Relaxed structures: Sc6As2Te3Se

In Sc6As2Te3Se, one Te atom in 9 (site 1 of 2) was replaced by P, Cl or I. All runs used one cell of 36 atoms, in which the atoms and the lattice relaxed.

Sc6As2Te3Se (P-1), relaxed in r2SCAN:
{"group": "P-1", "cell": {"a": 3.985, "b": 8.1, "c": 9.029, "alpha": 104.23, "beta": 102.74, "gamma": 90.01}, "sites": [["As", "2i", 0.3331, 0.1661, 0.6663], ["Sc", "2i", 0.1623, 0.6096, 0.3246], ["Sc", "2i", 0.1756, 0.0631, 0.3512], ["Sc", "2i", 0.4892, 0.265, 0.9786], ["Se", "1c", 0, 0.5, 0], ["Te", "1a", 0, 0, 0], ["Te", "2i", 0.3353, 0.6657, 0.6705]]}

Sc6As2Te3Se (P-1), relaxed in PBEsol:
{"group": "P-1", "cell": {"a": 3.931, "b": 8.001, "c": 8.917, "alpha": 104.4, "beta": 102.71, "gamma": 90.01}, "sites": [["As", "2i", 0.3331, 0.1662, 0.6662], ["Sc", "2i", 0.1614, 0.6074, 0.3228], ["Sc", "2i", 0.1751, 0.0634, 0.3501], ["Sc", "2i", 0.4899, 0.2664, 0.9801], ["Se", "1c", 0, 0.5, 0], ["Te", "1a", 0, 0, 0], ["Te", "2i", 0.3349, 0.6663, 0.6697]]}

Sc6As2Te3Se (P-1), relaxed in HSE06:
{"group": "P-1", "cell": {"a": 3.967, "b": 8.075, "c": 9.0, "alpha": 104.37, "beta": 102.71, "gamma": 90.02}, "sites": [["As", "2i", 0.3332, 0.1661, 0.6665], ["Sc", "2i", 0.1624, 0.6102, 0.3248], ["Sc", "2i", 0.1758, 0.0629, 0.3516], ["Sc", "2i", 0.4891, 0.2659, 0.9784], ["Se", "1c", 0, 0.5, 0], ["Te", "1a", 0, 0, 0], ["Te", "2i", 0.3355, 0.6657, 0.6709]]}

P substituting for Te (site 1 of 2) in Sc6As2Te3Se (P-1), 1 in 9, relaxed in r2SCAN:
{"group": "P-1", "cell": {"a": 8.941, "b": 8.99, "c": 11.322, "alpha": 71.04, "beta": 71.11, "gamma": 83.55}, "sites": [["As", "2i", 0.3306, 0.3312, 0.8323], ["As", "2i", 0.3338, 0.6662, 0.4995], ["As", "2i", 0.3401, 0.9975, 0.1634], ["P", "1a", 0, 0, 0], ["Sc", "2i", 0.0159, 0.3037, 0.927], ["Sc", "2i", 0.0207, 0.6841, 0.5851], ["Sc", "2i", 0.0209, 0.0091, 0.2223], ["Sc", "2i", 0.3218, 0.3089, 0.0757], ["Sc", "2i", 0.3224, 0.9818, 0.407], ["Sc", "2i", 0.3241, 0.6468, 0.7428], ["Sc", "2i", 0.3241, 0.0123, 0.9257], ["Sc", "2i", 0.35, 0.3486, 0.5857], ["Sc", "2i", 0.3525, 0.6834, 0.2527], ["Se", "1b", 0, 0, 0.5], ["Se", "2i", 0.0007, 0.6622, 0.8363], ["Te", "2i", 0.0013, 0.6643, 0.3352], ["Te", "2i", 0.3293, 0.9976, 0.6649], ["Te", "2i", 0.3301, 0.3322, 0.3315], ["Te", "2i", 0.3323, 0.6613, 0.0002]]}

P substituting for Te (site 1 of 2) in Sc6As2Te3Se (P-1), 1 in 9, relaxed in PBEsol:
{"group": "P-1", "cell": {"a": 8.831, "b": 8.871, "c": 11.172, "alpha": 71.02, "beta": 71.03, "gamma": 83.43}, "sites": [["As", "2i", 0.3306, 0.3308, 0.8323], ["As", "2i", 0.334, 0.6662, 0.4995], ["As", "2i", 0.3416, 0.9975, 0.1624], ["P", "1a", 0, 0, 0], ["Sc", "2i", 0.0146, 0.3072, 0.9261], ["Sc", "2i", 0.0192, 0.6847, 0.5869], ["Sc", "2i", 0.0206, 0.0106, 0.225], ["Sc", "2i", 0.3201, 0.3096, 0.0768], ["Sc", "2i", 0.3215, 0.983, 0.4068], ["Sc", "2i", 0.3225, 0.0112, 0.9251], ["Sc", "2i", 0.3227, 0.6477, 0.7439], ["Sc", "2i", 0.3487, 0.3479, 0.5859], ["Sc", "2i", 0.3516, 0.6829, 0.2526], ["Se", "1b", 0, 0, 0.5], ["Se", "2i", 0.0007, 0.6593, 0.8378], ["Te", "2i", 0.0014, 0.6641, 0.3364], ["Te", "2i", 0.3297, 0.9979, 0.6641], ["Te", "2i", 0.3307, 0.3326, 0.3313], ["Te", "2i", 0.3337, 0.6608, 0.0004]]}

P substituting for Te (site 1 of 2) in Sc6As2Te3Se (P-1), 1 in 9, relaxed in HSE06:
{"group": "P-1", "cell": {"a": 8.906, "b": 8.96, "c": 11.278, "alpha": 71.03, "beta": 71.09, "gamma": 83.5}, "sites": [["As", "2i", 0.3301, 0.3312, 0.8322], ["As", "2i", 0.3337, 0.6661, 0.4995], ["As", "2i", 0.3408, 0.9972, 0.1631], ["P", "1a", 0, 0, 0], ["Sc", "2i", 0.0157, 0.3025, 0.927], ["Sc", "2i", 0.0211, 0.6852, 0.5849], ["Sc", "2i", 0.0215, 0.009, 0.2218], ["Sc", "2i", 0.322, 0.3079, 0.0754], ["Sc", "2i", 0.3221, 0.9816, 0.4067], ["Sc", "2i", 0.3236, 0.012, 0.9256], ["Sc", "2i", 0.3247, 0.6467, 0.7423], ["Sc", "2i", 0.3504, 0.3486, 0.5855], ["Sc", "2i", 0.3529, 0.6835, 0.2525], ["Se", "1b", 0, 0, 0.5], ["Se", "2i", 0.0008, 0.6612, 0.8366], ["Te", "2i", 0.0014, 0.6636, 0.3359], ["Te", "2i", 0.3289, 0.9974, 0.6645], ["Te", "2i", 0.3296, 0.3324, 0.3312], ["Te", "2i", 0.3325, 0.6603, 0.0002]]}

Cl substituting for Te (site 1 of 2) in Sc6As2Te3Se (P-1), 1 in 9, relaxed in r2SCAN:
{"group": "P-1", "cell": {"a": 9.009, "b": 9.012, "c": 11.332, "alpha": 70.68, "beta": 70.69, "gamma": 82.82}, "sites": [["As", "2i", 0.0005, 0.6688, 0.8339], ["As", "2i", 0.3308, 0.3314, 0.8333], ["As", "2i", 0.3337, 0.6661, 0.5002], ["Cl", "1a", 0, 0, 0], ["Sc", "2i", 0.0138, 0.0201, 0.2563], ["Sc", "2i", 0.0158, 0.3565, 0.919], ["Sc", "2i", 0.0191, 0.6756, 0.5904], ["Sc", "2i", 0.3144, 0.3218, 0.0752], ["Sc", "2i", 0.3167, 0.6472, 0.7466], ["Sc", "2i", 0.3212, 0.9789, 0.4139], ["Sc", "2i", 0.3497, 0.3506, 0.5871], ["Sc", "2i", 0.3541, 0.6763, 0.2565], ["Sc", "2i", 0.3561, 0.0195, 0.9163], ["Se", "1b", 0, 0, 0.5], ["Se", "2i", 0.3298, 0.9991, 0.1664], ["Te", "2i", 0.0018, 0.6722, 0.3304], ["Te", "2i", 0.3308, 0.9993, 0.6692], ["Te", "2i", 0.3322, 0.3298, 0.3329], ["Te", "2i", 0.3323, 0.6716, 0.9999]]}

Cl substituting for Te (site 1 of 2) in Sc6As2Te3Se (P-1), 1 in 9, relaxed in PBEsol:
{"group": "P-1", "cell": {"a": 8.895, "b": 8.896, "c": 11.189, "alpha": 70.63, "beta": 70.6, "gamma": 82.71}, "sites": [["As", "2i", 0.3317, 0.3311, 0.833], ["As", "2i", 0.3328, 0.9996, 0.1661], ["As", "2i", 0.3342, 0.6663, 0.4998], ["Cl", "1a", 0, 0, 0], ["Sc", "2i", 0.0183, 0.3537, 0.9176], ["Sc", "2i", 0.0196, 0.0147, 0.2553], ["Sc", "2i", 0.0197, 0.6798, 0.5865], ["Sc", "2i", 0.3202, 0.3154, 0.0761], ["Sc", "2i", 0.322, 0.6472, 0.7443], ["Sc", "2i", 0.3229, 0.982, 0.4107], ["Sc", "2i", 0.3495, 0.3491, 0.587], ["Sc", "2i", 0.3517, 0.683, 0.2535], ["Sc", "2i", 0.3529, 0.0154, 0.9199], ["Se", "1b", 0, 0, 0.5], ["Se", "2i", 0.001, 0.6687, 0.8337], ["Te", "2i", 0.0009, 0.6689, 0.3313], ["Te", "2i", 0.3287, 0.9985, 0.6692], ["Te", "2i", 0.3298, 0.6674, 0.0002], ["Te", "2i", 0.3307, 0.3327, 0.3327]]}

Cl substituting for Te (site 1 of 2) in Sc6As2Te3Se (P-1), 1 in 9, relaxed in HSE06:
{"group": "P-1", "cell": {"a": 8.984, "b": 8.986, "c": 11.29, "alpha": 70.59, "beta": 70.59, "gamma": 82.67}, "sites": [["As", "2i", 0.001, 0.6694, 0.8338], ["As", "2i", 0.3303, 0.3308, 0.8331], ["As", "2i", 0.3337, 0.6662, 0.5002], ["Cl", "1a", 0, 0, 0], ["Sc", "2i", 0.0139, 0.02, 0.2571], ["Sc", "2i", 0.0156, 0.3575, 0.9187], ["Sc", "2i", 0.0195, 0.676, 0.5906], ["Sc", "2i", 0.3138, 0.3207, 0.0748], ["Sc", "2i", 0.3171, 0.6462, 0.7465], ["Sc", "2i", 0.3206, 0.9787, 0.4129], ["Sc", "2i", 0.3499, 0.351, 0.5865], ["Sc", "2i", 0.3551, 0.6764, 0.2565], ["Sc", "2i", 0.3585, 0.0192, 0.916], ["Se", "1b", 0, 0, 0.5], ["Se", "2i", 0.3285, 0.9985, 0.1664], ["Te", "2i", 0.002, 0.672, 0.3306], ["Te", "2i", 0.3312, 0.9991, 0.6689], ["Te", "2i", 0.3319, 0.3295, 0.3326], ["Te", "2i", 0.3328, 0.6713, 0.9999]]}

I substituting for Te (site 1 of 2) in Sc6As2Te3Se (P-1), 1 in 9, relaxed in r2SCAN:
{"group": "P-1", "cell": {"a": 9.046, "b": 9.051, "c": 11.38, "alpha": 70.64, "beta": 70.67, "gamma": 82.76}, "sites": [["As", "2i", 0.0006, 0.6725, 0.8328], ["As", "2i", 0.3318, 0.3323, 0.8333], ["As", "2i", 0.3337, 0.6661, 0.5002], ["I", "1a", 0, 0, 0], ["Sc", "2i", 0.0118, 0.0182, 0.2629], ["Sc", "2i", 0.0165, 0.3645, 0.9168], ["Sc", "2i", 0.0195, 0.6761, 0.5903], ["Sc", "2i", 0.3148, 0.3229, 0.0752], ["Sc", "2i", 0.3171, 0.6478, 0.7463], ["Sc", "2i", 0.3209, 0.9785, 0.4141], ["Sc", "2i", 0.3501, 0.3512, 0.5873], ["Sc", "2i", 0.3534, 0.6759, 0.2568], ["Sc", "2i", 0.3648, 0.0203, 0.9143], ["Se", "1b", 0, 0, 0.5], ["Se", "2i", 0.3255, 0.9992, 0.1677], ["Te", "2i", 0.0011, 0.6699, 0.3318], ["Te", "2i", 0.3319, 0.3296, 0.3334], ["Te", "2i", 0.3329, 0, 0.6682], ["Te", "2i", 0.333, 0.6712, 0.9998]]}

I substituting for Te (site 1 of 2) in Sc6As2Te3Se (P-1), 1 in 9, relaxed in PBEsol:
{"group": "P-1", "cell": {"a": 8.932, "b": 8.935, "c": 11.232, "alpha": 70.55, "beta": 70.59, "gamma": 82.62}, "sites": [["As", "2i", 0.0005, 0.6723, 0.8328], ["As", "2i", 0.3319, 0.3324, 0.8332], ["As", "2i", 0.3337, 0.666, 0.5001], ["I", "1a", 0, 0, 0], ["Sc", "2i", 0.0122, 0.0168, 0.2624], ["Sc", "2i", 0.0161, 0.3625, 0.9172], ["Sc", "2i", 0.0184, 0.6779, 0.5893], ["Sc", "2i", 0.3159, 0.3211, 0.0762], ["Sc", "2i", 0.3174, 0.6489, 0.7462], ["Sc", "2i", 0.3198, 0.9799, 0.4136], ["Sc", "2i", 0.3496, 0.3501, 0.5873], ["Sc", "2i", 0.3522, 0.6776, 0.2558], ["Sc", "2i", 0.3635, 0.019, 0.9152], ["Se", "1b", 0, 0, 0.5], ["Se", "2i", 0.3259, 0.9991, 0.1676], ["Te", "2i", 0.0009, 0.6689, 0.3319], ["Te", "2i", 0.3324, 0.3304, 0.3334], ["Te", "2i", 0.3327, 0.6703, 0.9998], ["Te", "2i", 0.3332, 0.9998, 0.6679]]}

I substituting for Te (site 1 of 2) in Sc6As2Te3Se (P-1), 1 in 9, relaxed in HSE06:
{"group": "P-1", "cell": {"a": 9.017, "b": 9.024, "c": 11.335, "alpha": 70.55, "beta": 70.55, "gamma": 82.6}, "sites": [["As", "2i", 0.0009, 0.6733, 0.8329], ["As", "2i", 0.3312, 0.3317, 0.8332], ["As", "2i", 0.3337, 0.6662, 0.5001], ["I", "1a", 0, 0, 0], ["Sc", "2i", 0.012, 0.0179, 0.2634], ["Sc", "2i", 0.0163, 0.3652, 0.9166], ["Sc", "2i", 0.0199, 0.6767, 0.5906], ["Sc", "2i", 0.3144, 0.3219, 0.075], ["Sc", "2i", 0.3174, 0.647, 0.7462], ["Sc", "2i", 0.3204, 0.9783, 0.4132], ["Sc", "2i", 0.3502, 0.3515, 0.587], ["Sc", "2i", 0.3543, 0.6761, 0.2567], ["Sc", "2i", 0.3661, 0.02, 0.9142], ["Se", "1b", 0, 0, 0.5], ["Se", "2i", 0.3245, 0.9988, 0.1676], ["Te", "2i", 0.0014, 0.6698, 0.3318], ["Te", "2i", 0.3316, 0.3292, 0.3332], ["Te", "2i", 0.333, 0.9999, 0.6681], ["Te", "2i", 0.3332, 0.6711, 0.9998]]}
